Crystal record: MgHfCu4 (F-43m)

The starting structure is a calculated one, made by putting other elements into a structure from the Materials Project or the Crystallography Open Database and relaxing it with the learned potential PET-OMat.

r2SCAN: meta-GGA DFT (VASP), gave the structure
HSE06: hybrid DFT (VASP), at the r2SCAN geometry
RPA@r2SCAN: random-phase approximation (VASP), at the r2SCAN geometry
PET-OMAD-S: machine-learned potential, relaxed for itself

Computing times, on virtual CPUs of a shared Intel Xeon server
Method | k-points | One run
r2SCAN (VASP) | 10×10×10 | not given
r2SCAN (GPAW) | 10×10×10 | 81 s on 6 CPUs
LAK (VASP) | 10×10×10 | not given
MS0 (VASP) | 10×10×10 | not given
HSE06 (VASP) | 8×8×8 | not given
RPA@r2SCAN (VASP) | n/a | not given
PET-OMAD-S | n/a | under 1 s on 1 CPU
One run is the wall time to compute the 6-atom cell from scratch, at fixed geometry with those k-points, plus any analysis of its bands, orbitals and charges, which differs between methods. HSE06 (VASP) takes its exact exchange from every second k-point along each axis. The RPA's time for a cell covers about twenty starts of its program, on the primitive cell and several k-meshes, which count as one run.

The RPA's numerical error is about 5 meV per atom in a crystal with a clear gap and 15 in one without, or at times three times that, so it doesn't resolve smaller differences. HSE06 tends to make a metal's bands too wide and its moments too large, so a GGA is often nearer to measurement. The density of states is a broadened average over interpolated bands, and can be 20% or more from the value at the Fermi level itself.

The crystal is cubic (F-43m). Its primitive cell in POSCAR format:
MgHfCu4
1.0
0 3.4841 3.4841
3.4841 0 3.4841
3.4841 3.4841 0
Mg Cu Hf
1 4 1
Direct
0 0 0
0.3747 0.8758 0.3747
0.3747 0.3747 0.8758
0.3747 0.3747 0.3747
0.8758 0.3747 0.3747
0.75 0.75 0.75

Formation energy (eV/atom): r2SCAN gives −0.143, RPA@r2SCAN gives −0.111, PET-OMAD-S gives −0.163
Volume per atom (Å³): r2SCAN gives 14.10, PET-OMAD-S gives 13.94
Bulk modulus (GPa): PET-OMAD-S gives 121
Density of states at E_F (states/eV per atom): r2SCAN gives 0.32, HSE06 gives 0.25

It has no band gap in r2SCAN, and the states at the Fermi level are mainly Cu d and Hf d. It has none in HSE06 either.

At 0 K, PET-OMAD-S finds no imaginary vibration in a supercell of 48 atoms.